Relaxed structures: NaBa3SbO6

One point defect at a time was put into NaBa3SbO6: O vacancy; Na vacancy; Sb vacancy. The perfect cell has 44 atoms. Its lattice was held, and the atoms relaxed.

NaBa3SbO6 (R-3c), relaxed in r2SCAN:
{"group": "R-3c", "cell": {"a": 10.284, "c": 11.958}, "sites": [["Ba", "18e", 0, 0.3501, 0.75], ["Na", "6a", 0, 0, 0.25], ["O", "36f", 0.0176, 0.1677, 0.9012], ["Sb", "6b", 0, 0, 0]]}

NaBa3SbO6 (R-3c), relaxed in PBEsol:
{"group": "R-3c", "cell": {"a": 10.194, "c": 11.933}, "sites": [["Ba", "18e", 0, 0.3503, 0.75], ["Na", "6a", 0, 0, 0.25], ["O", "36f", 0.0182, 0.17, 0.9007], ["Sb", "6b", 0, 0, 0]]}

A neutral O vacancy in NaBa3SbO6 (R-3c), 44-atom cell, relaxed in r2SCAN:
43
Lattice="0 5.9373 7.9719 5.1418 2.9686 -7.9719 -5.1418 2.9686 -7.9719" pbc="T T T"
Na 0.055 5.784 -12.997
O -1.022 4.54 -11.212
O 1.71 5.753 -11.231
Sb -0.049 6.051 -10.039
O 0.639 4.543 -8.855
O -1.721 6.111 -8.698
O 1.044 7.34 -8.716
Sb 5.122 2.971 -7.977
Ba 1.78 2.831 -6.973
Na -0.012 5.972 -7.01
Ba 1.815 9.095 -6.981
Ba -3.62 5.919 -6.946
O -3.519 3.118 -6.812
O -0.687 10.359 -6.808
O 4.175 4.28 -6.744
O 0.979 4.592 -5.173
O 0.725 7.417 -5.151
O -1.606 5.787 -5.135
Ba 3.287 6.153 -5.068
Ba -1.53 2.981 -4.999
Ba -1.799 8.724 -4.98
Sb 0.043 5.923 -3.977
Ba 1.75 3.051 -2.953
Ba 1.522 8.953 -2.987
Ba -3.241 5.821 -2.932
O -0.652 4.441 -2.794
O 1.71 6.04 -2.817
O -0.899 7.251 -2.774
O 0.631 1.5 -1.179
O -4.209 7.589 -1.205
O 3.472 8.746 -1.158
Ba -1.862 2.823 -1.016
Na 0.023 5.922 -0.984
Ba -1.781 9.115 -1.001
Ba 3.589 5.927 -0.92
O -0.941 4.596 0.815
O 1.636 5.783 0.826
O -0.672 7.425 0.808
Sb 0.002 5.933 2.001
O 0.664 4.417 3.198
O -1.633 6.071 3.172
O 0.946 7.26 3.182
Na -0.034 5.914 4.985

A neutral O vacancy in NaBa3SbO6 (R-3c), 44-atom cell, relaxed in PBEsol:
43
Lattice="0 5.8853 7.9556 5.0968 2.9426 -7.9556 -5.0968 2.9426 -7.9556" pbc="T T T"
Na 0.053 5.736 -12.968
O -1.032 4.485 -11.192
O 1.716 5.694 -11.212
Sb -0.049 5.998 -10.017
O 0.639 4.482 -8.827
O -1.728 6.066 -8.676
O 1.054 7.292 -8.695
Sb 5.077 2.947 -7.961
Ba 1.764 2.806 -6.96
Na -0.013 5.921 -6.995
Ba 1.8 9.02 -6.968
Ba -3.592 5.867 -6.931
O -3.468 3.098 -6.793
O -0.688 10.248 -6.788
O 4.123 4.259 -6.724
O 0.986 4.537 -5.169
O -1.613 5.731 -5.13
Ba 3.255 6.105 -5.062
O 0.726 7.373 -5.147
Ba -1.514 2.955 -4.989
Ba -1.784 8.645 -4.97
Sb 0.044 5.87 -3.969
Ba 1.507 8.877 -2.981
Ba 1.737 3.025 -2.946
Ba -3.21 5.77 -2.927
O -0.654 4.382 -2.782
O 1.721 5.988 -2.807
O -0.907 7.201 -2.762
O 0.631 1.508 -1.184
O -4.157 7.509 -1.208
O 3.419 8.663 -1.161
Ba -1.849 2.799 -1.016
Na 0.023 5.87 -0.983
Ba -1.766 9.039 -1
Ba 3.561 5.874 -0.917
O -0.947 4.54 0.807
O 1.643 5.729 0.817
O -0.674 7.381 0.8
Sb 0.002 5.881 1.997
O 0.663 4.356 3.199
O -1.639 6.021 3.171
O 0.952 7.212 3.181
Na -0.036 5.862 4.974

A neutral Na vacancy in NaBa3SbO6 (R-3c), 44-atom cell, spin-polarized, relaxed in r2SCAN:
{"group": "R32", "cell": {"a": 10.284, "c": 23.916}, "sites": [["Ba", "9d", 0, 0.6515, 0], ["Ba", "9e", 0, 0.6579, 0.5], ["Ba", "18f", 0.0012, 0.3509, 0.2494], ["Na", "3a", 0, 0, 0], ["Na", "6c", 0, 0, 0.2501], ["O", "18f", 0.0158, 0.1665, 0.6751], ["O", "18f", 0.017, 0.8462, 0.4209], ["O", "18f", 0.0175, 0.8501, 0.9238], ["O", "18f", 0.0179, 0.1678, 0.1747], ["Sb", "6c", 0, 0, 0.1255], ["Sb", "6c", 0, 0, 0.3755]]}

A neutral Na vacancy in NaBa3SbO6 (R-3c), 44-atom cell, spin-polarized, relaxed in PBEsol:
{"group": "R32", "cell": {"a": 10.194, "c": 23.867}, "sites": [["Ba", "9d", 0, 0.6509, 0], ["Ba", "9e", 0, 0.6581, 0.5], ["Ba", "18f", 0.0012, 0.3511, 0.2495], ["Na", "3a", 0, 0, 0], ["Na", "6c", 0, 0, 0.2503], ["O", "18f", 0.0166, 0.1689, 0.6752], ["O", "18f", 0.0177, 0.8481, 0.924], ["O", "18f", 0.0181, 0.8444, 0.4213], ["O", "18f", 0.0182, 0.17, 0.175], ["Sb", "6c", 0, 0, 0.1256], ["Sb", "6c", 0, 0, 0.3759]]}

A neutral Sb vacancy in NaBa3SbO6 (R-3c), 44-atom cell, spin-polarized, relaxed in r2SCAN:
{"group": "R-3", "cell": {"a": 10.284, "c": 23.916}, "sites": [["Ba", "18f", 0.004, 0.6427, 0.8726], ["Ba", "18f", 0.0072, 0.3575, 0.6257], ["Na", "6c", 0, 0, 0.1214], ["Na", "6c", 0, 0, 0.375], ["O", "18f", 0.0145, 0.1826, 0.0573], ["O", "18f", 0.0171, 0.8491, 0.7987], ["O", "18f", 0.0192, 0.8504, 0.2997], ["O", "18f", 0.0214, 0.1691, 0.5494], ["Sb", "3b", 0, 0, 0.5], ["Sb", "6c", 0, 0, 0.2507]]}

A neutral Sb vacancy in NaBa3SbO6 (R-3c), 44-atom cell, spin-polarized, relaxed in PBEsol:
{"group": "R-3", "cell": {"a": 10.194, "c": 23.867}, "sites": [["Ba", "18f", 0.0031, 0.643, 0.8732], ["Ba", "18f", 0.0123, 0.3621, 0.6258], ["Na", "6c", 0, 0, 0.1188], ["Na", "6c", 0, 0, 0.3746], ["O", "18f", 0.0145, 0.1886, 0.0576], ["O", "18f", 0.0176, 0.8474, 0.7989], ["O", "18f", 0.0201, 0.8493, 0.2998], ["O", "18f", 0.0212, 0.1705, 0.5497], ["Sb", "3b", 0, 0, 0.5], ["Sb", "6c", 0, 0, 0.2504]]}
